Ti5Nb4 (Fmmm)

Ti5Nb4 was modelled from Ta5Nb4 (Fmmm) by replacing Ta by Ti.

Method
The geometry is from r2SCAN (our DFT code, 500 eV cutoff) under symmetry constraints. Values from the hybrid HSE06 (our DFT code), PBEsol (our DFT code) and the machine-learned potential PET-MAD-S 1.6 follow a separate relaxation.

Computing times, on virtual CPUs of a shared Intel Xeon server
Method | k-points | One run
r2SCAN (our DFT code) | 7×7×7 | 2.1 min on 1 CPU
r2SCAN (VASP) | 7×7×7 | not given
PBEsol (our DFT code) | 7×7×7 | 69 s on 1 CPU
MS-B86bl (VASP) | 7×7×7 | not given
r2SCAN+D3(BJ) (our DFT code) | 7×7×7 | 87 s on 1 CPU
HSE06 (our DFT code) | 7×7×7 | 2.2 min on 8 CPUs
PET-MAD-S 1.6 | n/a | under 1 s on 1 CPU
One run is the wall time to compute the 9-atom cell from scratch, at fixed geometry with those k-points, plus any analysis of its bands, orbitals and charges, which differs between methods.

HSE06 tends to make a metal's bands too wide and its moments too large, so a GGA is often nearer to measurement. The density of states is a broadened average over interpolated bands, and can be 20% or more from the value at the Fermi level itself.

Structure
The crystal is orthorhombic (Fmmm). Its primitive cell in POSCAR format:
Ti5Nb4
1.0
0 0 4.5551
-4.9411 0 -2.2775
0 -6.9795 -2.2775
Nb Ti
4 5
Direct
0.6623 0.6533 0.6713
0.3377 0.3467 0.3287
0.009 0.3467 0.6713
0.991 0.6533 0.3287
0 0 0
0.6608 0.3217 0
0.3392 0.6783 0
0.6718 0 0.3436
0.3282 0 0.6564

Properties
Formation energy (eV/atom): r2SCAN gives 0.054, HSE06 gives 0.101, PBEsol gives 0.037, PET-MAD-S 1.6 gives 0.074
Volume per atom (Å³): r2SCAN gives 17.45, HSE06 gives 17.40, PBEsol gives 16.89, PET-MAD-S 1.6 gives 17.66
Bulk modulus (GPa): PET-MAD-S 1.6 gives 111
Density of states within 0.4 eV of E_F (states/eV per atom): r2SCAN gives 1.58, HSE06 gives 1.15, PBEsol gives 1.63

It has no band gap in r2SCAN, and the states at the Fermi level are mainly Ti d and Nb d. It has none in HSE06 either.

Stability
At 0 K, PBEsol finds no imaginary vibration at the zone centre, though PET-MAD-S 1.6 finds it unstable, with imaginary vibration in a supercell of 36 atoms (down to 56i cm⁻¹). In r2SCAN it is unstable against its elements.